Relaxed structures: Mg2ZnHgSe4

A uniaxial stress strained Mg2ZnHgSe4 along [100]. Positive strain is tensile. Indices refer to the conventional cell of the ordered crystal (Cm). The atoms and the rest of the lattice relaxed, so that the only stress is the imposed one.

Mg2ZnHgSe4 (Cm), relaxed in HSE06 (VASP):
{"group": "Cm", "cell": {"a": 13.967, "b": 4.206, "c": 7.256, "beta": 100.15}, "sites": [["Hg", "2a", 0.2519, 0.5, 0.2489], ["Mg", "2a", 0.0005, 0, 0.9961], ["Mg", "2a", 0.2486, 0, 0.7451], ["Se", "2a", 0.0577, 0.5, 0.191], ["Se", "2a", 0.0615, 0, 0.6767], ["Se", "2a", 0.3138, 0.5, 0.9235], ["Se", "2a", 0.3243, 0, 0.4488], ["Zn", "2a", 0.004, 0.5, 0.5001]]}

Mg2ZnHgSe4 (Cm), relaxed in BEEF-vdW (VASP):
{"group": "Cm", "cell": {"a": 14.186, "b": 4.27, "c": 7.362, "beta": 100.16}, "sites": [["Hg", "2a", 0.2516, 0.5, 0.2473], ["Mg", "2a", 0.0002, 0, 0.9961], ["Mg", "2a", 0.2486, 0, 0.7452], ["Se", "2a", 0.0555, 0.5, 0.1899], ["Se", "2a", 0.0624, 0, 0.6787], ["Se", "2a", 0.3144, 0.5, 0.9197], ["Se", "2a", 0.3253, 0, 0.4519], ["Zn", "2a", 0.0044, 0.5, 0.5014]]}

Mg2ZnHgSe4 (Cm), -2% uniaxial strain along [100], relaxed in HSE06 (VASP):
{"group": "Cm", "cell": {"a": 13.688, "b": 4.218, "c": 7.31, "beta": 99.56}, "sites": [["Hg", "2a", 0.2467, 0, 0.7504], ["Mg", "2a", 0.2504, 0.5, 0.2537], ["Mg", "2a", 0.4981, 0.5, 0.0031], ["Se", "2a", 0.177, 0.5, 0.5522], ["Se", "2a", 0.187, 0, 0.077], ["Se", "2a", 0.4396, 0.5, 0.3243], ["Se", "2a", 0.4437, 0, 0.8096], ["Zn", "2a", 0.4951, 0, 0.4994]]}

Mg2ZnHgSe4 (Cm), -2% uniaxial strain along [100], relaxed in PBEsol (VASP):
{"group": "Cm", "cell": {"a": 13.624, "b": 4.198, "c": 7.272, "beta": 99.59}, "sites": [["Hg", "2a", 0.2465, 0, 0.7498], ["Mg", "2a", 0.2511, 0.5, 0.2547], ["Mg", "2a", 0.4976, 0.5, 0.0025], ["Se", "2a", 0.1759, 0.5, 0.5526], ["Se", "2a", 0.1872, 0, 0.0768], ["Se", "2a", 0.441, 0.5, 0.3271], ["Se", "2a", 0.4434, 0, 0.8069], ["Zn", "2a", 0.495, 0, 0.4993]]}

Mg2ZnHgSe4 (Cm), -2% uniaxial strain along [100], relaxed in r2SCAN (VASP):
{"group": "Cm", "cell": {"a": 13.667, "b": 4.21, "c": 7.296, "beta": 99.54}, "sites": [["Hg", "2a", 0.2466, 0, 0.7498], ["Mg", "2a", 0.2509, 0.5, 0.2535], ["Mg", "2a", 0.4981, 0.5, 0.0034], ["Se", "2a", 0.1759, 0.5, 0.5502], ["Se", "2a", 0.187, 0, 0.0781], ["Se", "2a", 0.4399, 0.5, 0.3256], ["Se", "2a", 0.4444, 0, 0.8093], ["Zn", "2a", 0.4949, 0, 0.4997]]}

Mg2ZnHgSe4 (Cm), -2% uniaxial strain along [100], relaxed in BEEF-vdW (VASP):
{"group": "Cm", "cell": {"a": 13.903, "b": 4.282, "c": 7.416, "beta": 99.6}, "sites": [["Hg", "2a", 0.2473, 0, 0.7523], ["Mg", "2a", 0.2503, 0.5, 0.2536], ["Mg", "2a", 0.4984, 0.5, 0.0031], ["Se", "2a", 0.1761, 0.5, 0.5493], ["Se", "2a", 0.1864, 0, 0.0808], ["Se", "2a", 0.4385, 0.5, 0.3223], ["Se", "2a", 0.4459, 0, 0.8105], ["Zn", "2a", 0.4948, 0, 0.4978]]}

Mg2ZnHgSe4 (Cm), -1% uniaxial strain along [100], relaxed in HSE06 (VASP):
{"group": "Cm", "cell": {"a": 13.828, "b": 4.212, "c": 7.283, "beta": 99.84}, "sites": [["Hg", "2a", 0.2474, 0, 0.7508], ["Mg", "2a", 0.2509, 0.5, 0.2543], ["Mg", "2a", 0.4988, 0.5, 0.0034], ["Se", "2a", 0.1763, 0.5, 0.5517], ["Se", "2a", 0.1866, 0, 0.0768], ["Se", "2a", 0.4391, 0.5, 0.3238], ["Se", "2a", 0.443, 0, 0.8093], ["Zn", "2a", 0.4956, 0, 0.4996]]}

Mg2ZnHgSe4 (Cm), -1% uniaxial strain along [100], relaxed in PBEsol (VASP):
{"group": "Cm", "cell": {"a": 13.763, "b": 4.192, "c": 7.243, "beta": 99.88}, "sites": [["Hg", "2a", 0.2473, 0, 0.75], ["Mg", "2a", 0.2517, 0.5, 0.2554], ["Mg", "2a", 0.4984, 0.5, 0.003], ["Se", "2a", 0.1751, 0.5, 0.5521], ["Se", "2a", 0.1868, 0, 0.0766], ["Se", "2a", 0.4405, 0.5, 0.3266], ["Se", "2a", 0.4426, 0, 0.8066], ["Zn", "2a", 0.4954, 0, 0.4996]]}

Mg2ZnHgSe4 (Cm), -1% uniaxial strain along [100], relaxed in r2SCAN (VASP):
{"group": "Cm", "cell": {"a": 13.807, "b": 4.204, "c": 7.268, "beta": 99.83}, "sites": [["Hg", "2a", 0.2475, 0, 0.75], ["Mg", "2a", 0.2513, 0.5, 0.2542], ["Mg", "2a", 0.4989, 0.5, 0.0039], ["Se", "2a", 0.1751, 0.5, 0.5497], ["Se", "2a", 0.1866, 0, 0.0777], ["Se", "2a", 0.4393, 0.5, 0.3251], ["Se", "2a", 0.4438, 0, 0.8091], ["Zn", "2a", 0.4952, 0, 0.5]]}

Mg2ZnHgSe4 (Cm), -1% uniaxial strain along [100], relaxed in BEEF-vdW (VASP):
{"group": "Cm", "cell": {"a": 14.045, "b": 4.275, "c": 7.389, "beta": 99.86}, "sites": [["Hg", "2a", 0.2478, 0, 0.7526], ["Mg", "2a", 0.2509, 0.5, 0.2542], ["Mg", "2a", 0.4991, 0.5, 0.0034], ["Se", "2a", 0.1754, 0.5, 0.5487], ["Se", "2a", 0.186, 0, 0.0806], ["Se", "2a", 0.4381, 0.5, 0.3218], ["Se", "2a", 0.4451, 0, 0.8102], ["Zn", "2a", 0.4953, 0, 0.4983]]}

Mg2ZnHgSe4 (Cm), +1% uniaxial strain along [100], relaxed in HSE06 (VASP):
{"group": "Cm", "cell": {"a": 14.107, "b": 4.201, "c": 7.229, "beta": 100.47}, "sites": [["Hg", "2a", 0.2512, 0.5, 0.2486], ["Mg", "2a", 0.2482, 0, 0.7444], ["Mg", "2a", 0.4999, 0.5, 0.9957], ["Se", "2a", 0.0583, 0.5, 0.1914], ["Se", "2a", 0.062, 0, 0.6773], ["Se", "2a", 0.3142, 0.5, 0.9238], ["Se", "2a", 0.325, 0, 0.4492], ["Zn", "2a", 0.0036, 0.5, 0.5]]}

Mg2ZnHgSe4 (Cm), +1% uniaxial strain along [100], relaxed in PBEsol (VASP):
{"group": "Cm", "cell": {"a": 14.041, "b": 4.18, "c": 7.185, "beta": 100.53}, "sites": [["Hg", "2a", 0.2514, 0.5, 0.2497], ["Mg", "2a", 0.0001, 0, 0.996], ["Mg", "2a", 0.2474, 0, 0.7433], ["Se", "2a", 0.0589, 0.5, 0.1938], ["Se", "2a", 0.0606, 0, 0.6744], ["Se", "2a", 0.3139, 0.5, 0.9241], ["Se", "2a", 0.3264, 0, 0.4492], ["Zn", "2a", 0.0038, 0.5, 0.4997]]}

Mg2ZnHgSe4 (Cm), +1% uniaxial strain along [100], relaxed in r2SCAN (VASP):
{"group": "Cm", "cell": {"a": 14.086, "b": 4.192, "c": 7.215, "beta": 100.46}, "sites": [["Hg", "2a", 0.251, 0.5, 0.2493], ["Mg", "2a", 0.2479, 0, 0.7442], ["Mg", "2a", 0.4996, 0.5, 0.9952], ["Se", "2a", 0.0574, 0.5, 0.1916], ["Se", "2a", 0.0618, 0, 0.6762], ["Se", "2a", 0.3141, 0.5, 0.9228], ["Se", "2a", 0.3264, 0, 0.4511], ["Zn", "2a", 0.0042, 0.5, 0.4998]]}

Mg2ZnHgSe4 (Cm), +1% uniaxial strain along [100], relaxed in BEEF-vdW (VASP):
{"group": "Cm", "cell": {"a": 14.329, "b": 4.265, "c": 7.336, "beta": 100.47}, "sites": [["Hg", "2a", 0.2509, 0.5, 0.2469], ["Mg", "2a", 0.2483, 0, 0.7445], ["Mg", "2a", 0.4995, 0.5, 0.9956], ["Se", "2a", 0.056, 0.5, 0.1903], ["Se", "2a", 0.063, 0, 0.6793], ["Se", "2a", 0.3147, 0.5, 0.9198], ["Se", "2a", 0.326, 0, 0.4523], ["Zn", "2a", 0.0041, 0.5, 0.5015]]}

Mg2ZnHgSe4 (Cm), +2% uniaxial strain along [100], relaxed in HSE06 (VASP):
{"group": "Cm", "cell": {"a": 14.247, "b": 4.195, "c": 7.204, "beta": 100.81}, "sites": [["Hg", "2a", 0.2506, 0.5, 0.2483], ["Mg", "2a", 0.2479, 0, 0.7437], ["Mg", "2a", 0.4992, 0.5, 0.9952], ["Se", "2a", 0.0589, 0.5, 0.1916], ["Se", "2a", 0.0624, 0, 0.6778], ["Se", "2a", 0.3145, 0.5, 0.9241], ["Se", "2a", 0.3256, 0, 0.4498], ["Zn", "2a", 0.0033, 0.5, 0.4997]]}

Mg2ZnHgSe4 (Cm), +2% uniaxial strain along [100], relaxed in PBEsol (VASP):
{"group": "Cm", "cell": {"a": 14.18, "b": 4.175, "c": 7.157, "beta": 100.89}, "sites": [["Hg", "2a", 0.2508, 0.5, 0.2496], ["Mg", "2a", 0.2469, 0, 0.7426], ["Mg", "2a", 0.4993, 0.5, 0.9954], ["Se", "2a", 0.0595, 0.5, 0.194], ["Se", "2a", 0.0611, 0, 0.6749], ["Se", "2a", 0.3141, 0.5, 0.9245], ["Se", "2a", 0.3271, 0, 0.4499], ["Zn", "2a", 0.0035, 0.5, 0.4993]]}

Mg2ZnHgSe4 (Cm), +2% uniaxial strain along [100], relaxed in r2SCAN (VASP):
{"group": "Cm", "cell": {"a": 14.225, "b": 4.186, "c": 7.189, "beta": 100.81}, "sites": [["Hg", "2a", 0.2503, 0.5, 0.2486], ["Mg", "2a", 0.2476, 0, 0.7434], ["Mg", "2a", 0.4991, 0.5, 0.9948], ["Se", "2a", 0.058, 0.5, 0.1922], ["Se", "2a", 0.0623, 0, 0.6769], ["Se", "2a", 0.3145, 0.5, 0.9231], ["Se", "2a", 0.3269, 0, 0.4514], ["Zn", "2a", 0.0035, 0.5, 0.4998]]}

Mg2ZnHgSe4 (Cm), +2% uniaxial strain along [100], relaxed in BEEF-vdW (VASP):
{"group": "Cm", "cell": {"a": 14.471, "b": 4.26, "c": 7.31, "beta": 100.81}, "sites": [["Hg", "2a", 0.2503, 0.5, 0.247], ["Mg", "2a", 0.2479, 0, 0.7441], ["Mg", "2a", 0.4988, 0.5, 0.9949], ["Se", "2a", 0.0565, 0.5, 0.1903], ["Se", "2a", 0.0634, 0, 0.6797], ["Se", "2a", 0.3149, 0.5, 0.9203], ["Se", "2a", 0.3266, 0, 0.453], ["Zn", "2a", 0.0038, 0.5, 0.5009]]}

Mg2ZnHgSe4 (Cm), +2% uniaxial strain along [100], other dimensions held, relaxed in HSE06 (VASP):
{"group": "Cm", "cell": {"a": 14.247, "b": 4.206, "c": 7.26, "beta": 100.34}, "sites": [["Hg", "2a", 0.251, 0.5, 0.2485], ["Mg", "2a", 0.248, 0, 0.744], ["Mg", "2a", 0.4994, 0.5, 0.9956], ["Se", "2a", 0.0588, 0.5, 0.1917], ["Se", "2a", 0.0621, 0, 0.6774], ["Se", "2a", 0.3143, 0.5, 0.9242], ["Se", "2a", 0.3252, 0, 0.4492], ["Zn", "2a", 0.0033, 0.5, 0.4996]]}

Mg2ZnHgSe4 (Cm), +2% uniaxial strain along [100], other dimensions held, relaxed in PBEsol (VASP):
{"group": "Cm", "cell": {"a": 14.18, "b": 4.186, "c": 7.218, "beta": 100.39}, "sites": [["Hg", "2a", 0.2512, 0.5, 0.2497], ["Mg", "2a", 0.2471, 0, 0.7429], ["Mg", "2a", 0.4996, 0.5, 0.9959], ["Se", "2a", 0.0595, 0.5, 0.1942], ["Se", "2a", 0.0608, 0, 0.6746], ["Se", "2a", 0.314, 0.5, 0.9246], ["Se", "2a", 0.3267, 0, 0.4492], ["Zn", "2a", 0.0034, 0.5, 0.4992]]}

Mg2ZnHgSe4 (Cm), +2% uniaxial strain along [100], other dimensions held, relaxed in r2SCAN (VASP):
{"group": "Cm", "cell": {"a": 14.225, "b": 4.198, "c": 7.246, "beta": 100.33}, "sites": [["Hg", "2a", 0.2508, 0.5, 0.249], ["Mg", "2a", 0.2477, 0, 0.744], ["Mg", "2a", 0.4994, 0.5, 0.9952], ["Se", "2a", 0.058, 0.5, 0.1921], ["Se", "2a", 0.062, 0, 0.6763], ["Se", "2a", 0.3144, 0.5, 0.9232], ["Se", "2a", 0.3265, 0, 0.4511], ["Zn", "2a", 0.0035, 0.5, 0.4994]]}

Mg2ZnHgSe4 (Cm), +2% uniaxial strain along [100], other dimensions held, relaxed in BEEF-vdW (VASP):
{"group": "Cm", "cell": {"a": 14.471, "b": 4.27, "c": 7.366, "beta": 100.36}, "sites": [["Hg", "2a", 0.2507, 0.5, 0.2472], ["Mg", "2a", 0.2481, 0, 0.7444], ["Mg", "2a", 0.499, 0.5, 0.9953], ["Se", "2a", 0.0565, 0.5, 0.1903], ["Se", "2a", 0.0632, 0, 0.6794], ["Se", "2a", 0.3148, 0.5, 0.9203], ["Se", "2a", 0.3262, 0, 0.4526], ["Zn", "2a", 0.0038, 0.5, 0.5008]]}
